Relaxed structures: VIn2AlO6

One point defect at a time was put into VIn2AlO6: O vacancy (site 2 of 2); In vacancy (site 2 of 2); V-on-In antisite (site 2 of 2). The perfect cell has 40 atoms. Its lattice was held, and the atoms relaxed.

VIn2AlO6 (R3), spin-polarized, relaxed in HSE06:
{"group": "R3", "cell": {"a": 5.2, "c": 13.7}, "sites": [["Al", "3a", 0, 0, 0.7157], ["In", "3a", 0, 0, 0.0002], ["In", "3a", 0, 0, 0.4996], ["O", "9b", 0.0538, 0.7162, 0.7852], ["O", "9b", 0.0629, 0.3565, 0.2894], ["V", "3a", 0, 0, 0.2164]]}

A neutral O vacancy (site 2 of 2) in VIn2AlO6 (R3), 40-atom cell, spin-polarized, relaxed in HSE06:
39
Lattice="0 6.0045 4.5668 -5.2001 -3.0023 4.5668 5.2001 -3.0023 4.5668" pbc="T T T"
O 0.597 -1.471 2.912
O 1.036 1.355 2.928
O -1.593 0.189 2.967
Al 0.083 0.087 3.777
In -2.585 1.497 4.55
In 2.607 1.5 4.593
In 0 5.965 4.562
In -0.2 -2.688 4.829
O 1.482 -0.204 5.126
O -3.186 -3.087 5.18
O 1.951 -3.105 5.167
O 4.297 -1.241 5.175
O -3.648 -0.203 5.186
O -0.602 1.283 5.153
O 1.692 3.288 5.166
O -1.095 4.287 5.167
V 2.602 -1.542 6.148
V -2.581 -1.529 6.18
V 0.009 2.981 6.235
In 0.031 -0.001 6.849
In 2.602 4.468 6.859
O 0.997 1.742 7.444
O 0.599 -4.527 7.518
O -1.635 -2.773 7.538
O 1.034 -1.74 7.513
O -1.97 -0.062 7.495
O 3.18 -0.037 7.49
O -4.192 1.757 7.511
O -1.585 2.757 7.484
O 3.62 2.758 7.515
Al 0.006 -3.022 8.47
Al -2.559 1.493 8.457
Al 2.536 1.514 8.458
O -0.582 -1.622 9.731
O 1.681 0.271 9.712
O -1.078 1.322 9.727
V 0.003 0.028 10.716
In -0.014 -2.956 11.419
In 2.595 1.478 11.4

A neutral O vacancy (site 2 of 2) in VIn2AlO6 (R3), 40-atom cell, spin-polarized, relaxed in PBEsol:
39
Lattice="0 6.0273 4.5165 -5.2198 -3.0136 4.5165 5.2198 -3.0136 4.5165" pbc="T T T"
In 2.606 -1.535 2.311
In -0.006 3.05 2.293
O 0.563 -1.488 2.856
O -1.59 0.218 2.915
O 1.076 1.335 2.865
Al 0.087 0.089 3.73
In -2.599 1.506 4.533
In -0.001 5.988 4.543
In 2.62 1.507 4.57
In -0.194 -2.707 4.804
O -3.175 -3.112 5.107
O 1.986 -3.099 5.102
O 4.296 -1.233 5.114
O -3.671 -0.219 5.111
O 1.484 -0.233 5.067
O -0.578 1.325 5.086
O 1.661 3.306 5.113
O -1.104 4.278 5.1
V -2.557 -1.537 6.095
V 2.608 -1.542 6.085
V 0.006 2.991 6.166
In 0.006 -0.003 6.803
In -2.609 4.501 6.794
O 0.584 -4.549 7.41
O 1.047 -1.756 7.409
O -2.01 -0.044 7.42
O 3.173 -0.036 7.388
O -4.207 1.785 7.407
O 0.994 1.764 7.356
O -1.574 2.748 7.378
O 3.64 2.753 7.412
O -1.627 -2.771 7.454
Al 0.014 -3.033 8.379
Al -2.58 1.502 8.365
Al 2.55 1.517 8.36
O -0.562 -1.609 9.627
O 1.665 0.29 9.608
O -1.081 1.287 9.63
V -0.006 0.031 10.606

A neutral O vacancy (site 2 of 2) in VIn2AlO6 (R3), 40-atom cell, spin-polarized, relaxed in r2SCAN:
39
Lattice="0 6.0222 4.5606 -5.2154 -3.0111 4.5606 5.2154 -3.0111 4.5606" pbc="T T T"
O 0.595 -1.468 2.904
O 1.041 1.358 2.918
O -1.59 0.182 2.963
Al 0.086 0.091 3.767
In -2.591 1.499 4.545
In 2.612 1.502 4.596
In 0.001 5.982 4.569
In -0.202 -2.689 4.815
O 1.474 -0.207 5.111
O -0.602 1.286 5.14
O -3.185 -3.096 5.17
O 1.962 -3.114 5.159
O 4.299 -1.239 5.168
O -3.665 -0.208 5.18
O 1.693 3.306 5.162
O -1.102 4.29 5.154
V 2.612 -1.556 6.135
V -2.578 -1.532 6.165
V 0.011 2.988 6.222
In 0.026 -0.002 6.836
In -2.614 4.49 6.835
In 5.2 0.05 6.858
In 2.611 4.483 6.867
O 1 1.752 7.433
O 0.595 -4.536 7.513
O -1.632 -2.776 7.531
O 1.043 -1.749 7.499
O -1.983 -0.058 7.491
O 3.178 -0.032 7.476
O -4.198 1.769 7.503
O -1.587 2.754 7.469
O 3.63 2.759 7.506
Al -2.566 1.495 8.444
Al 2.544 1.515 8.444
Al 0.007 -3.027 8.459
O -0.578 -1.629 9.717
O 1.682 0.277 9.697
O -1.081 1.322 9.713
V 0.002 0.031 10.698

A neutral In vacancy (site 2 of 2) in VIn2AlO6 (R3), 40-atom cell, spin-polarized, relaxed in HSE06:
{"group": "R3", "cell": {"a": 10.4, "c": 13.7}, "sites": [["Al", "3a", 0, 0, 0.7141], ["Al", "9b", 0.0004, 0.4975, 0.7159], ["In", "3a", 0, 0, 0.9942], ["In", "9b", 0.0008, 0.505, 0.0003], ["In", "9b", 0.006, 0.505, 0.4977], ["O", "9b", 0.0064, 0.8084, 0.9518], ["O", "9b", 0.0065, 0.3145, 0.9544], ["O", "9b", 0.0104, 0.2137, 0.4576], ["O", "9b", 0.0208, 0.1627, 0.1162], ["O", "9b", 0.0314, 0.863, 0.63], ["O", "9b", 0.0338, 0.6704, 0.1219], ["O", "9b", 0.1698, 0.0317, 0.7855], ["O", "9b", 0.1799, 0.1439, 0.2903], ["V", "3a", 0, 0, 0.2154], ["V", "9b", 0.0244, 0.5067, 0.2126]]}

A neutral In vacancy (site 2 of 2) in VIn2AlO6 (R3), 40-atom cell, spin-polarized, relaxed in PBEsol:
{"group": "R3", "cell": {"a": 10.44, "c": 13.55}, "sites": [["Al", "3a", 0, 0, 0.7134], ["Al", "9b", 0.0001, 0.4966, 0.7166], ["In", "3a", 0, 0, 0.9916], ["In", "9b", 0.0021, 0.5038, 0.9986], ["In", "9b", 0.0068, 0.505, 0.4951], ["O", "9b", 0.0068, 0.3108, 0.9554], ["O", "9b", 0.0077, 0.2129, 0.4571], ["O", "9b", 0.008, 0.8075, 0.9535], ["O", "9b", 0.0214, 0.1604, 0.1186], ["O", "9b", 0.0311, 0.8632, 0.6301], ["O", "9b", 0.0341, 0.6694, 0.122], ["O", "9b", 0.1693, 0.0333, 0.7868], ["O", "9b", 0.1751, 0.1392, 0.2886], ["V", "3a", 0, 0, 0.2148], ["V", "9b", 0.0218, 0.507, 0.2132]]}

A neutral In vacancy (site 2 of 2) in VIn2AlO6 (R3), 40-atom cell, spin-polarized, relaxed in r2SCAN:
{"group": "R3", "cell": {"a": 10.431, "c": 13.682}, "sites": [["Al", "3a", 0, 0, 0.7144], ["Al", "9b", 0.0003, 0.4973, 0.716], ["In", "3a", 0, 0, 0.9938], ["In", "9b", 0.0012, 0.5047, 0.9998], ["In", "9b", 0.0059, 0.5051, 0.4969], ["O", "9b", 0.0067, 0.8079, 0.9524], ["O", "9b", 0.0072, 0.3138, 0.9548], ["O", "9b", 0.0091, 0.2129, 0.4571], ["O", "9b", 0.0216, 0.1629, 0.1165], ["O", "9b", 0.0313, 0.8635, 0.6305], ["O", "9b", 0.0344, 0.6706, 0.1217], ["O", "9b", 0.1695, 0.032, 0.7856], ["O", "9b", 0.1795, 0.1432, 0.29], ["V", "3a", 0, 0, 0.2157], ["V", "9b", 0.024, 0.5068, 0.2129]]}

A neutral V-on-In antisite (site 2 of 2) in VIn2AlO6 (R3), 40-atom cell, spin-polarized, relaxed in HSE06:
{"group": "R3", "cell": {"a": 10.4, "c": 13.7}, "sites": [["Al", "3a", 0, 0, 0.7166], ["Al", "9b", 0.1683, 0.3371, 0.0503], ["In", "3a", 0, 0, 0.0002], ["In", "9b", 0.0016, 0.5014, 0.0004], ["In", "9b", 0.1667, 0.3337, 0.8339], ["O", "9b", 0.0016, 0.182, 0.4546], ["O", "9b", 0.003, 0.6925, 0.4501], ["O", "9b", 0.0092, 0.812, 0.9547], ["O", "9b", 0.0126, 0.3151, 0.9574], ["O", "9b", 0.0159, 0.8664, 0.6188], ["O", "9b", 0.0264, 0.1663, 0.1187], ["O", "9b", 0.1702, 0.0268, 0.7839], ["O", "9b", 0.179, 0.147, 0.2882], ["V", "3a", 0, 0, 0.2162], ["V", "3a", 0, 0, 0.5118], ["V", "9b", 0.0038, 0.5019, 0.2151]]}

A neutral V-on-In antisite (site 2 of 2) in VIn2AlO6 (R3), 40-atom cell, spin-polarized, relaxed in PBEsol:
{"group": "R3", "cell": {"a": 10.44, "c": 13.55}, "sites": [["Al", "3a", 0, 0, 0.7194], ["Al", "9b", 0.1679, 0.8318, 0.0495], ["In", "3a", 0, 0, 0.9969], ["In", "9b", 0.0003, 0.5, 0.4977], ["In", "9b", 0.004, 0.5019, 0.999], ["O", "9b", 0.003, 0.6948, 0.4508], ["O", "9b", 0.0074, 0.8084, 0.9544], ["O", "9b", 0.0106, 0.3124, 0.9576], ["O", "9b", 0.0162, 0.8674, 0.6211], ["O", "9b", 0.0276, 0.1658, 0.1191], ["O", "9b", 0.1544, 0.4862, 0.1225], ["O", "9b", 0.1723, 0.0303, 0.7862], ["O", "9b", 0.1778, 0.144, 0.2871], ["V", "3a", 0, 0, 0.2147], ["V", "3a", 0, 0, 0.5144], ["V", "9b", 0.0103, 0.5061, 0.2143]]}

A neutral V-on-In antisite (site 2 of 2) in VIn2AlO6 (R3), 40-atom cell, spin-polarized, relaxed in r2SCAN:
{"group": "R3", "cell": {"a": 10.431, "c": 13.682}, "sites": [["Al", "3a", 0, 0, 0.7172], ["Al", "9b", 0.1682, 0.3368, 0.0502], ["In", "3a", 0, 0, 0.9997], ["In", "9b", 0.0019, 0.5016, 0.9999], ["In", "9b", 0.1665, 0.3338, 0.8332], ["O", "9b", 0.0006, 0.1812, 0.4552], ["O", "9b", 0.002, 0.6922, 0.4497], ["O", "9b", 0.0085, 0.8111, 0.9542], ["O", "9b", 0.0136, 0.3153, 0.958], ["O", "9b", 0.0167, 0.8671, 0.6195], ["O", "9b", 0.0271, "1/6", 0.1185], ["O", "9b", 0.1705, 0.0278, 0.7842], ["O", "9b", 0.1789, 0.1465, 0.2883], ["V", "3a", 0, 0, 0.2164], ["V", "3a", 0, 0, 0.5113], ["V", "9b", 0.0053, 0.503, 0.2151]]}
